Relaxed structures: MgSiO3

In MgSiO3, a fraction x of the Si atoms was replaced by Ge. Every composition used one cell of 10 atoms with 2 of these sites, and the atoms and the lattice relaxed.

MgSiO3 (Cmcm), relaxed in MS0 (VASP):
{"group": "Cmcm", "cell": {"a": 2.688, "b": 9.097, "c": 6.657}, "sites": [["Mg", "4c", 0, 0.2602, 0.75], ["O", "4c", 0, 0.0734, 0.25], ["O", "8f", 0, 0.3737, 0.0557], ["Si", "4a", 0, 0, 0]]}

MgSiO3 (Cmcm), relaxed in vdW-DF-C09 (SIESTA):
{"group": "Cmcm", "cell": {"a": 2.713, "b": 9.146, "c": 6.685}, "sites": [["Mg", "4c", 0, 0.2606, 0.75], ["O", "4c", 0, 0.0723, 0.25], ["O", "8f", 0, 0.3719, 0.0552], ["Si", "4a", 0, 0, 0]]}

Mg2SiGeO6 (C2/m), relaxed in r2SCAN (VASP):
{"group": "C2/m", "cell": {"a": 9.211, "b": 2.748, "c": 6.795, "beta": 91.41}, "sites": [["Ge", "2a", 0, 0, 0], ["Mg", "4i", 0.2402, 0.5, 0.7409], ["O", "4i", 0.0783, 0, 0.7416], ["O", "4i", 0.1242, 0.5, 0.4447], ["O", "4i", 0.1339, 0.5, 0.062], ["Si", "2c", 0, 0, 0.5]]}

Mg2SiGeO6 (C2/m), relaxed in MS0 (VASP):
{"group": "C2/m", "cell": {"a": 9.216, "b": 2.747, "c": 6.801, "beta": 91.44}, "sites": [["Ge", "2a", 0, 0, 0], ["Mg", "4i", 0.2397, 0.5, 0.741], ["O", "4i", 0.0786, 0, 0.7419], ["O", "4i", 0.1242, 0.5, 0.4449], ["O", "4i", 0.1331, 0.5, 0.0615], ["Si", "2c", 0, 0, 0.5]]}

Mg2SiGeO6 (C2/m), relaxed in vdW-DF-C09 (SIESTA):
{"group": "C2/m", "cell": {"a": 9.292, "b": 2.784, "c": 6.834, "beta": 90.75}, "sites": [["Ge", "2a", 0, 0, 0], ["Mg", "4i", 0.2392, 0.5, 0.7419], ["O", "4i", 0.0783, 0, 0.7399], ["O", "4i", 0.1256, 0.5, 0.4424], ["O", "4i", 0.1367, 0.5, 0.0571], ["Si", "2c", 0, 0, 0.5]]}
